Relaxed structures: Cu2PbTiO4

Hydrostatic pressure was applied to Cu2PbTiO4. The atoms and the lattice relaxed at each pressure.

Cu2PbTiO4 (I-4m2), unstable to distortion according to a learned potential, relaxed in PBE (GPAW):
{"group": "I-4m2", "cell": {"a": 4.148, "c": 12.282}, "sites": [["Cu", "2a", 0, 0, 0], ["Cu", "2d", 0, 0.5, 0.75], ["O", "4e", 0, 0, 0.254], ["O", "4f", 0, 0.5, 0.09], ["Pb", "2b", 0, 0, 0.5], ["Ti", "2c", 0, 0.5, 0.25]]}

Cu2PbTiO4 (I-4m2), at 5 GPa, relaxed in PBE (GPAW):
{"group": "I-4m2", "cell": {"a": 4.131, "c": 11.89}, "sites": [["Cu", "2a", 0, 0, 0], ["Cu", "2d", 0, 0.5, 0.75], ["O", "4e", 0, 0, 0.2545], ["O", "4f", 0, 0.5, 0.0872], ["Pb", "2b", 0, 0, 0.5], ["Ti", "2c", 0, 0.5, 0.25]]}

Cu2PbTiO4 (I-4m2), at 10 GPa, relaxed in PBE (GPAW):
{"group": "I-4m2", "cell": {"a": 4.116, "c": 11.566}, "sites": [["Cu", "2a", 0, 0, 0], ["Cu", "2d", 0, 0.5, 0.75], ["O", "4e", 0, 0, 0.2547], ["O", "4f", 0, 0.5, 0.0846], ["Pb", "2b", 0, 0, 0.5], ["Ti", "2c", 0, 0.5, 0.25]]}

Cu2PbTiO4 (I-4m2), at 20 GPa, relaxed in PBE (GPAW):
{"group": "I-4m2", "cell": {"a": 4.093, "c": 11.033}, "sites": [["Cu", "2a", 0, 0, 0], ["Cu", "2d", 0, 0.5, 0.75], ["O", "4e", 0, 0, 0.2537], ["O", "4f", 0, 0.5, 0.0798], ["Pb", "2b", 0, 0, 0.5], ["Ti", "2c", 0, 0.5, 0.25]]}
